Relaxed structures: Ge2Si3

In Ge2Si3, every Ge atom was replaced by C or Sn. Each began in the structure of Ge2Si3, and the atoms and the lattice relaxed within its symmetry.

Ge2Si3 (Imm2), relaxed in LDA (CP2K):
{"group": "Imm2", "cell": {"a": 3.863, "b": 3.865, "c": 27.306}, "sites": [["Ge", "2a", 0, 0, 0.348], ["Ge", "2b", 0, 0.5, 0.1012], ["Ge", "2b", 0, 0.5, 0.5006], ["Ge", "2b", 0, 0.5, 0.9002], ["Si", "2a", 0, 0, 0.1517], ["Si", "2a", 0, 0, 0.5509], ["Si", "2a", 0, 0, 0.7491], ["Si", "2a", 0, 0, 0.9503], ["Si", "2b", 0, 0.5, 0.2978], ["Si", "2b", 0, 0.5, 0.7003]]}

C2Si3 (Imm2), relaxed in r2SCAN (VASP):
{"group": "Imm2", "cell": {"a": 2.998, "b": 3.107, "c": 25.49}, "sites": [["C", "2a", 0, 0, 0.0803], ["C", "2a", 0, 0, 0.4943], ["C", "2a", 0, 0, 0.9087], ["C", "2b", 0, 0.5, 0.3732], ["Si", "2a", 0, 0, 0.3298], ["Si", "2a", 0, 0, 0.6929], ["Si", "2b", 0, 0.5, 0.1222], ["Si", "2b", 0, 0.5, 0.5366], ["Si", "2b", 0, 0.5, 0.7611], ["Si", "2b", 0, 0.5, 0.9511]]}

C2Si3 (Imm2), relaxed in PBEsol (VASP):
{"group": "Imm2", "cell": {"a": 2.909, "b": 3.09, "c": 26.206}, "sites": [["C", "2a", 0, 0, 0.3759], ["C", "2b", 0, 0.5, 0.0791], ["C", "2b", 0, 0.5, 0.4943], ["C", "2b", 0, 0.5, 0.909], ["Si", "2a", 0, 0, 0.1195], ["Si", "2a", 0, 0, 0.5356], ["Si", "2a", 0, 0, 0.7615], ["Si", "2a", 0, 0, 0.9511], ["Si", "2b", 0, 0.5, 0.3328], ["Si", "2b", 0, 0.5, 0.6913]]}

C2Si3 (Imm2), relaxed in LDA (CP2K):
{"group": "Imm2", "cell": {"a": 2.918, "b": 3.061, "c": 25.728}, "sites": [["C", "2a", 0, 0, 0.0795], ["C", "2a", 0, 0, 0.4942], ["C", "2a", 0, 0, 0.9086], ["C", "2b", 0, 0.5, 0.375], ["Si", "2a", 0, 0, 0.3316], ["Si", "2a", 0, 0, 0.6919], ["Si", "2b", 0, 0.5, 0.1205], ["Si", "2b", 0, 0.5, 0.536], ["Si", "2b", 0, 0.5, 0.7615], ["Si", "2b", 0, 0.5, 0.9511]]}

Sn2Si3 (Imm2), relaxed in r2SCAN (VASP):
{"group": "Imm2", "cell": {"a": 4.137, "b": 4.167, "c": 29.617}, "sites": [["Si", "2a", 0, 0, 0.159], ["Si", "2a", 0, 0, 0.5552], ["Si", "2a", 0, 0, 0.7447], ["Si", "2a", 0, 0, 0.9515], ["Si", "2b", 0, 0.5, 0.2875], ["Si", "2b", 0, 0.5, 0.7018], ["Sn", "2a", 0, 0, 0.3389], ["Sn", "2b", 0, 0.5, 0.1071], ["Sn", "2b", 0, 0.5, 0.5037], ["Sn", "2b", 0, 0.5, 0.9006]]}

Sn2Si3 (Imm2), relaxed in PBEsol (VASP):
{"group": "Imm2", "cell": {"a": 4.125, "b": 4.162, "c": 29.472}, "sites": [["Si", "2a", 0, 0, 0.2871], ["Si", "2a", 0, 0, 0.702], ["Si", "2b", 0, 0.5, 0.1594], ["Si", "2b", 0, 0.5, 0.5554], ["Si", "2b", 0, 0.5, 0.7444], ["Si", "2b", 0, 0.5, 0.9514], ["Sn", "2a", 0, 0, 0.1075], ["Sn", "2a", 0, 0, 0.5039], ["Sn", "2a", 0, 0, 0.9005], ["Sn", "2b", 0, 0.5, 0.3384]]}

Sn2Si3 (Imm2), relaxed in LDA (CP2K):
{"group": "Imm2", "cell": {"a": 4.084, "b": 4.111, "c": 29.067}, "sites": [["Si", "2a", 0, 0, 0.2882], ["Si", "2a", 0, 0, 0.7018], ["Si", "2b", 0, 0.5, 0.1587], ["Si", "2b", 0, 0.5, 0.5549], ["Si", "2b", 0, 0.5, 0.745], ["Si", "2b", 0, 0.5, 0.9513], ["Sn", "2a", 0, 0, 0.1068], ["Sn", "2a", 0, 0, 0.5034], ["Sn", "2a", 0, 0, 0.9003], ["Sn", "2b", 0, 0.5, 0.3395]]}

Sn2Si3 (Imm2), held on the lattice of Ge2Si3, relaxed in r2SCAN (VASP):
{"group": "Imm2", "cell": {"a": 3.907, "b": 3.909, "c": 27.6}, "sites": [["Si", "2a", 0, 0, 0.2859], ["Si", "2a", 0, 0, 0.702], ["Si", "2b", 0, 0.5, 0.1605], ["Si", "2b", 0, 0.5, 0.5559], ["Si", "2b", 0, 0.5, 0.7443], ["Si", "2b", 0, 0.5, 0.9515], ["Sn", "2a", 0, 0, 0.108], ["Sn", "2a", 0, 0, 0.5039], ["Sn", "2a", 0, 0, 0.9003], ["Sn", "2b", 0, 0.5, 0.3377]]}

Sn2Si3 (Imm2), held on the lattice of Ge2Si3, relaxed in PBEsol (VASP):
{"group": "Imm2", "cell": {"a": 3.904, "b": 3.906, "c": 27.564}, "sites": [["Si", "2a", 0, 0, 0.1609], ["Si", "2a", 0, 0, 0.5561], ["Si", "2a", 0, 0, 0.744], ["Si", "2a", 0, 0, 0.9515], ["Si", "2b", 0, 0.5, 0.2854], ["Si", "2b", 0, 0.5, 0.7022], ["Sn", "2a", 0, 0, 0.3373], ["Sn", "2b", 0, 0.5, 0.1083], ["Sn", "2b", 0, 0.5, 0.5041], ["Sn", "2b", 0, 0.5, 0.9002]]}

Sn2Si3 (Imm2), held on the lattice of Ge2Si3, relaxed in LDA (CP2K):
{"group": "Imm2", "cell": {"a": 3.865, "b": 3.867, "c": 27.284}, "sites": [["Si", "2a", 0, 0, 0.16], ["Si", "2a", 0, 0, 0.5555], ["Si", "2a", 0, 0, 0.7446], ["Si", "2a", 0, 0, 0.9513], ["Si", "2b", 0, 0.5, 0.2867], ["Si", "2b", 0, 0.5, 0.7021], ["Sn", "2a", 0, 0, 0.3385], ["Sn", "2b", 0, 0.5, 0.1076], ["Sn", "2b", 0, 0.5, 0.5036], ["Sn", "2b", 0, 0.5, 0.9]]}
